Relaxed structures: Fe9O10

In Fe9O10, every O atom was replaced by S or Se. Each began in the structure of Fe9O10, and the atoms and the lattice relaxed within its symmetry.

Fe9Se10 (P-1), spin-polarized, relaxed in PBEsol (doubtful):
{"group": "P-1", "cell": {"a": 6.529, "b": 6.669, "c": 9.172, "alpha": 109.71, "beta": 91.35, "gamma": 110.87}, "sites": [["Fe", "1a", 0, 0, 0], ["Fe", "2i", 0.0462, 0.8937, 0.5644], ["Fe", "2i", 0.1487, 0.8393, 0.2988], ["Fe", "2i", 0.3571, 0.9499, 0.0923], ["Fe", "2i", 0.4484, 0.1227, 0.6983], ["Se", "2i", 0.2211, 0.3169, 0.6791], ["Se", "2i", 0.2237, 0.1901, 0.2596], ["Se", "2i", 0.2609, 0.5956, 0.106], ["Se", "2i", 0.2627, 0.872, 0.8362], ["Se", "2i", 0.3352, 0.7612, 0.4862]]}
